Computed properties of Pd8AgZn2 (Immm)

The starting structure is a calculated one from the Alexandria database (agm005905376).

Method
r2SCAN: meta-GGA DFT (our DFT code), gave the structure
HSE06: hybrid DFT (our DFT code), at the r2SCAN geometry
PBEsol: plane-wave DFT (our DFT code), relaxed for itself
PET-OMat-S: machine-learned potential, relaxed for itself

Computing times, on virtual CPUs of a shared AMD EPYC server
Method | k-points | One run
r2SCAN (our DFT code) | 7×7×7 | 95 s on 1 CPU
r2SCAN (VASP) | 7×7×7 | not given
PBEsol (our DFT code) | 7×7×7 | 60 s on 1 CPU
TASK (VASP) | 7×7×7 | not given
r2SCAN+SOC (our DFT code) | 7×7×7 | 66 s on 4 CPUs
HSEsol (our DFT code) | 7×7×7 | 52 s on 12 CPUs
HSE06 (our DFT code) | 7×7×7 | 57 s on 12 CPUs
PET-OMat-S | n/a | under 1 s on 1 CPU
One run is the wall time to compute the 11-atom cell from scratch, at fixed geometry with those k-points, plus any analysis of its bands, orbitals and charges, which differs between methods.

HSE06 tends to make a metal's bands too wide and its moments too large, so a GGA is often nearer to measurement. The density of states is a broadened average over interpolated bands, and can be 20% or more from the value at the Fermi level itself.

Structure
{"space_group": "Immm (No. 71)", "abc_angstrom": [4.057, 6.909, 11.962], "angles": [90, 90, 90], "sites": [["Zn", "4j", 0, 0.5, 0.1947], ["Pd", "4g", 0, 0.3052, 0], ["Pd", "4i", 0, 0, 0.1525], ["Pd", "8l", 0, 0.218, 0.3407], ["Ag", "2b", 0.5, 0, 0]]}

Properties
Property | r2SCAN | HSE06 | PBEsol | PET-OMat-S
Formation energy (eV/atom) | −0.206 | n/a | −0.166 | −0.195
Volume per atom (Å³) | 15.24 | n/a | 14.88 | 15.73
Bulk modulus (GPa) | n/a | n/a | 167 | 135
Density of states within 0.4 eV of E_F (states/eV per atom) | 0.85 | 0.57 | 0.91 | n/a
Shear modulus (GPa) | n/a | n/a | 44 | 38
Debye temperature from elasticity (K) | n/a | n/a | 274 | 255
Highest phonon at Γ (cm⁻¹) | n/a | n/a | 236 | 219

It has no band gap in r2SCAN, and the states at the Fermi level are mainly Pd d. It has none in HSEsol or HSE06 either.

Stability
At 0 K, PBEsol finds no imaginary vibration at the zone centre.